Relaxed structures: Na10SrSn12

In Na10SrSn12, one Sn atom in 24 was replaced by In or Pb. All runs used one cell of 46 atoms, in which the atoms and the lattice relaxed.

Na10SrSn12 (I-43m), relaxed in HSE06 (VASP):
{"group": "I-43m", "cell": {"a": 11.268}, "sites": [["Na", "8c", 0.1939, 0.1939, 0.1939], ["Na", "12d", 0, 0.25, 0.5], ["Sn", "24g", 0.0915, 0.0915, 0.7208], ["Sr", "2a", 0, 0, 0]]}

In substituting for Sn in Na10SrSn12 (I-43m), 1 in 24, relaxed in r2SCAN (our DFT code):
46
Lattice="0.0188 -0.0071 -11.2766 -0.0188 11.2766 0.0071 11.2467 -0.0189 -0.0189" pbc="T T T"
Na 8.448 5.617 -11.283
Sn 10.204 8.103 -10.258
In 3.192 1.029 -10.24
Sn 1.04 3.141 -10.241
Sn 8.096 10.221 -10.24
Na 9.093 2.182 -9.088
Na 2.171 9.08 -9.083
Sn 6.659 4.597 -8.795
Sn 4.593 6.66 -8.791
Na 11.246 5.598 -8.499
Na 5.638 11.256 -8.446
Sn 1.04 1.028 -8.128
Sn 10.197 10.229 -8.123
Na 3.432 3.439 -7.83
Na 7.809 7.815 -7.823
Sn 6.659 2.474 -6.672
Sn 8.779 4.597 -6.673
Sn 2.473 6.661 -6.675
Sn 4.588 8.778 -6.671
Na 2.817 -0.009 -5.663
Na 8.448 -0.014 -5.652
Na 11.246 2.77 -5.671
Sr 5.623 5.626 -5.644
Na -0.004 8.449 -5.646
Sn 4.593 2.478 -4.609
Sn 2.473 4.594 -4.609
Sn 8.765 6.657 -4.612
Sn 6.658 8.779 -4.607
Na 7.809 3.446 -3.455
Na 3.446 7.827 -3.442
Sn 10.204 1.011 -3.166
Sn 1.019 10.229 -3.158
Na -0.004 5.624 -2.82
Na 5.602 11.259 -2.83
Sn 4.588 4.599 -2.491
Sn 6.658 6.662 -2.491
Na 2.171 2.186 -2.189
Na 9.057 9.077 -2.192
Sn 8.096 1.029 -1.048
Sn 10.197 3.147 -1.04
Sn 1.019 8.111 -1.04
Sn 3.148 10.225 -1.044
Na 5.638 2.824 -0.013
Na 2.798 5.614 -0.002
Na 5.602 8.44 -0.01
Sr -0.011 11.272 0.003

In substituting for Sn in Na10SrSn12 (I-43m), 1 in 24, relaxed in PBEsol (our DFT code):
46
Lattice="0.0206 -0.0088 -11.1951 -0.0206 11.1951 0.0088 11.1797 -0.0207 -0.0207" pbc="T T T"
Na 8.399 5.575 -11.201
In 3.185 1.024 -10.162
Sn 1.036 3.121 -10.166
Sn 10.147 8.033 -10.182
Sn 8.041 10.135 -10.172
Na 9.039 2.154 -9.032
Na 2.154 9.024 -9.021
Sn 6.62 4.56 -8.739
Sn 4.564 6.613 -8.735
Na 11.181 5.552 -8.438
Na 5.604 11.174 -8.395
Sn 1.036 1.02 -8.065
Sn 10.13 10.153 -8.059
Na 3.422 3.415 -7.771
Na 7.755 7.752 -7.763
Sn 6.62 2.447 -6.626
Sn 8.733 4.561 -6.625
Sn 2.454 6.614 -6.629
Sn 4.559 8.722 -6.624
Na 2.801 -0.009 -5.624
Na 8.399 -0.014 -5.612
Na 11.181 2.748 -5.634
Sr 5.59 5.585 -5.602
Na -0.004 8.389 -5.605
Sn 4.564 2.452 -4.573
Sn 2.454 4.558 -4.572
Sn 8.717 6.611 -4.575
Sn 6.618 8.722 -4.571
Na 7.755 3.423 -3.434
Na 3.428 7.765 -3.421
Sn 10.147 1.004 -3.153
Sn 1.017 10.156 -3.14
Na -0.004 5.582 -2.797
Na 5.564 11.174 -2.809
Sn 4.559 4.562 -2.464
Sn 6.618 6.615 -2.464
Na 2.154 2.166 -2.162
Na 9.01 9.014 -2.173
Sn 8.041 1.014 -1.051
Sn 10.13 3.127 -1.033
Sn 1.017 8.047 -1.03
Sn 3.133 10.157 -1.029
Na 5.604 2.792 -0.012
Na 2.78 5.571 0
Na 5.564 8.377 -0.012
Sr -0.016 11.191 0.005

In substituting for Sn in Na10SrSn12 (I-43m), 1 in 24, relaxed in HSE06 (VASP):
46
Lattice="0.0233 -0.0071 -11.2923 -0.0233 11.2923 0.0071 11.2416 -0.0234 -0.0234" pbc="T T T"
Na 8.45 5.621 -11.3
In 3.183 1.024 -10.261
Sn 1.04 3.142 -10.256
Sn 10.202 8.116 -10.28
Sn 8.094 10.234 -10.26
Na 9.091 2.181 -9.104
Na 2.17 9.098 -9.096
Sn 6.652 4.605 -8.803
Sn 4.589 6.667 -8.797
Na 11.241 5.6 -8.519
Na 5.639 11.261 -8.449
Sn 1.04 1.029 -8.143
Sn 10.189 10.239 -8.147
Na 3.431 3.448 -7.837
Na 7.805 7.821 -7.834
Sn 6.652 2.483 -6.68
Sn 8.771 4.602 -6.684
Sn 2.476 6.668 -6.682
Sn 4.587 8.78 -6.676
Na 8.45 -0.015 -5.664
Na 11.241 2.766 -5.685
Sr 5.622 5.632 -5.653
Na -0.005 8.462 -5.658
Na 2.796 11.281 -5.666
Sn 4.589 2.489 -4.619
Sn 2.476 4.603 -4.618
Sn 8.76 6.661 -4.624
Sn 6.659 8.781 -4.62
Na 7.805 3.451 -3.464
Na 3.448 7.837 -3.449
Sn 10.202 1.005 -3.169
Sn 1.012 10.246 -3.157
Na -0.005 5.627 -2.823
Na 5.598 11.271 -2.844
Sn 4.587 4.609 -2.505
Sn 6.659 6.665 -2.504
Na 2.17 2.189 -2.187
Na 9.047 9.088 -2.197
Sn 8.094 1.025 -1.051
Sn 10.189 3.139 -1.046
Sn 1.012 8.129 -1.039
Sn 3.144 10.237 -1.048
Na 5.639 2.836 -0.024
Na 2.796 5.619 -0.004
Na 5.598 8.442 -0.014
Sr -0.019 11.287 0.001

Pb substituting for Sn in Na10SrSn12 (I-43m), 1 in 24, relaxed in r2SCAN (our DFT code):
46
Lattice="0.0043 -0.0077 -11.2809 -0.0043 11.2809 0.0077 11.258 -0.0043 -0.0043" pbc="T T T"
Na 2.806 5.621 -11.274
Na 8.46 5.642 -11.271
Sn 8.11 10.233 -10.252
Pb 3.244 1.031 -10.242
Sn 1.013 3.153 -10.23
Sn 10.229 8.122 -10.238
Na 9.072 2.179 -9.095
Na 2.179 9.085 -9.09
Sn 6.645 4.601 -8.793
Sn 4.59 6.675 -8.788
Na 11.249 5.634 -8.459
Na 5.7 11.227 -8.392
Sn 1.013 1.043 -8.12
Sn 10.219 10.242 -8.122
Na 3.416 3.471 -7.802
Na 7.815 7.815 -7.827
Sn 6.645 2.48 -6.672
Sn 8.768 4.593 -6.68
Sn 2.472 6.67 -6.668
Sn 4.589 8.783 -6.658
Na 2.806 -0.001 -5.652
Na 8.46 0.003 -5.631
Na 11.249 2.814 -5.64
Sr 5.625 5.634 -5.639
Na 11.248 8.45 -5.645
Sn 4.59 2.485 -4.598
Sn 2.472 4.605 -4.603
Sn 8.777 6.657 -4.616
Sn 6.67 8.784 -4.608
Na 7.815 3.446 -3.458
Na 3.446 7.823 -3.45
Sn 10.229 1.035 -3.151
Sn 1.01 10.236 -3.161
Na 11.248 5.628 -2.823
Na 5.622 11.268 -2.821
Sn 4.589 4.616 -2.49
Sn 6.67 6.665 -2.489
Na 2.179 2.183 -2.188
Na 9.073 9.086 -2.187
Sn 3.134 10.206 -1.068
Sn 8.11 1.022 -1.04
Sn 10.219 3.151 -1.031
Sn 1.01 8.112 -1.037
Sr 0.011 0 0
Na 5.7 2.881 -0.046
Na 5.622 8.453 -0.005

Pb substituting for Sn in Na10SrSn12 (I-43m), 1 in 24, relaxed in PBEsol (our DFT code):
46
Lattice="0.0034 -0.0075 -11.2058 -0.0034 11.2058 0.0075 11.185 -0.0034 -0.0034" pbc="T T T"
Na 2.789 5.582 -11.196
Na 8.405 5.608 -11.195
Pb 3.228 1.027 -10.171
Sn 1.006 3.137 -10.161
Sn 10.163 8.062 -10.168
Sn 8.051 10.162 -10.184
Na 9.014 2.159 -9.04
Na 2.161 9.03 -9.035
Sn 6.605 4.571 -8.739
Sn 4.559 6.633 -8.736
Na 11.175 5.597 -8.403
Na 5.669 11.152 -8.332
Sn 1.006 1.038 -8.061
Sn 10.15 10.174 -8.062
Na 7.759 7.759 -7.768
Na 3.402 3.452 -7.747
Sn 6.605 2.459 -6.627
Sn 8.718 4.563 -6.635
Sn 2.449 6.626 -6.626
Sn 4.555 8.73 -6.614
Na 2.789 0.002 -5.616
Na 8.405 0.003 -5.591
Na 11.175 2.796 -5.602
Sr 5.588 5.597 -5.601
Na 11.175 8.394 -5.608
Sn 4.559 2.463 -4.565
Sn 2.449 4.572 -4.573
Sn 8.725 6.617 -4.581
Sn 6.626 8.734 -4.575
Na 7.759 3.43 -3.439
Na 3.428 7.766 -3.432
Sn 10.163 1.031 -3.136
Sn 1.008 10.166 -3.147
Na 11.175 5.591 -2.804
Na 5.585 11.195 -2.801
Sn 4.555 4.585 -2.468
Sn 6.626 6.623 -2.464
Na 2.161 2.163 -2.168
Na 9.02 9.03 -2.169
Sn 3.121 10.138 -1.061
Sn 8.051 1.014 -1.037
Sn 10.15 3.136 -1.025
Sn 1.008 8.051 -1.032
Na 5.669 2.866 -0.046
Na 5.585 8.398 -0.003
Sr 0.004 11.204 0.006

Pb substituting for Sn in Na10SrSn12 (I-43m), 1 in 24, relaxed in HSE06 (VASP):
46
Lattice="0.0034 -0.0066 -11.2868 -0.0034 11.2868 0.0066 11.2629 -0.0034 -0.0034" pbc="T T T"
Na 2.807 5.624 -11.278
Na 8.464 5.648 -11.274
Sn 8.119 10.239 -10.261
Pb 3.24 1.031 -10.249
Sn 1.011 3.149 -10.236
Sn 10.236 8.133 -10.244
Na 9.074 2.18 -9.101
Na 2.18 9.093 -9.097
Sn 6.641 4.605 -8.793
Sn 4.592 6.681 -8.786
Na 11.255 5.638 -8.463
Na 5.707 11.231 -8.395
Sn 1.011 1.044 -8.131
Sn 10.224 10.252 -8.132
Na 3.417 3.478 -7.802
Na 7.818 7.819 -7.831
Sn 6.641 2.487 -6.675
Sn 8.764 4.595 -6.686
Sn 2.478 6.675 -6.667
Sn 4.594 8.784 -6.657
Na 2.807 0.002 -5.656
Na 8.464 0.006 -5.632
Na 11.255 2.818 -5.642
Sr 5.628 5.638 -5.642
Na 11.252 8.457 -5.649
Sn 4.592 2.494 -4.599
Sn 2.478 4.613 -4.605
Sn 8.778 6.657 -4.623
Sn 6.676 8.784 -4.614
Na 7.818 3.449 -3.461
Na 3.452 7.83 -3.451
Sn 1.009 10.242 -3.159
Sn 10.236 1.036 -3.147
Na 11.252 5.631 -2.823
Na 5.625 11.273 -2.824
Sn 4.594 4.623 -2.496
Sn 6.676 6.667 -2.497
Na 2.18 2.183 -2.188
Na 9.079 9.091 -2.189
Sn 3.129 10.213 -1.067
Sn 8.119 1.019 -1.041
Sn 10.224 3.148 -1.028
Sn 1.009 8.121 -1.038
Sr 0.008 0 0
Na 5.707 2.885 -0.049
Na 5.625 8.456 -0.007
